Monoclinic BaPd2Te4 from first principles

BaPd2Te4 was modelled from BaPd2S4 (P21/m) by replacing S by Te.

How was it computed?
The geometry is from HSE06 (VASP, 520 eV cutoff) under symmetry constraints. Single-point runs followed with mBEEF (VASP). Values from r2SCAN (VASP) and the machine-learned potential MACE-MPA-0 follow a separate relaxation.

Computing times, on virtual CPUs of a shared AMD EPYC server
Method | k-points | One run
HSE06 (VASP) | 3×3×3 | 28 min on 16 CPUs
r2SCAN (VASP) | 4×4×4 | 2.6 min on 8 CPUs
mBEEF (VASP) | 4×4×4 | 5.7 min on 6 CPUs
N12-SX (VASP) | 2×2×2 | 6.8 min on 16 CPUs
MACE-MPA-0 | n/a | under 1 s on 1 CPU
One run is the wall time to compute the 14-atom cell from scratch, at fixed geometry with those k-points, plus any analysis of its bands, orbitals and charges, which differs between methods. Semilocal runs correct the energies, forces and stresses of HSE06 (VASP) for a coarse k-mesh, and a single run's time leaves them out.

Spin-orbit coupling is left out of the properties listed below, though the crystal holds Te. mBEEF is a meta-GGA that was fitted to molecules, solids and adsorption together. mBEEF typically makes a semiconductor's gap 0.5 eV too narrow. The HSE06 k-mesh is coarse, which can put its gap about 0.05 eV off.

Where are the atoms?
The crystal is monoclinic (P21/m). Its primitive cell in POSCAR format:
BaPd2Te4
1.0
-7.3436 0 0.182
0 -7.691 0
2.5966 0 7.7878
Te Pd Ba
8 4 2
Direct
0.0547 0.25 0.8077
0.9453 0.75 0.1923
0.7859 0.25 0.4872
0.2141 0.75 0.5128
0.3659 0.0097 0.148
0.6341 0.9903 0.852
0.6341 0.5097 0.852
0.3659 0.4903 0.148
0 0 0
0 0.5 0
0.512 0.25 0.9992
0.488 0.75 0.0008
0.3022 0.25 0.5056
0.6978 0.75 0.4944

What does the calculation predict?
Property | HSE06 | r2SCAN | MACE-MPA-0 | mBEEF
Band gap (eV) | 0.75 | 0.46 | n/a | 0.45
Formation energy (eV/atom) | −0.896 | −0.805 | −0.702 | n/a
Volume per atom (Å³) | 31.68 | 31.80 | 32.09 | n/a
Bulk modulus (GPa) | n/a | n/a | 23 | n/a
Harmonic-mean hole mass (m_e) | n/a | 0.74 | n/a | 0.70

In HSE06 the gap is indirect.

What is known of its stability?
At 0 K, MACE-MPA-0 finds no imaginary vibration at the zone centre.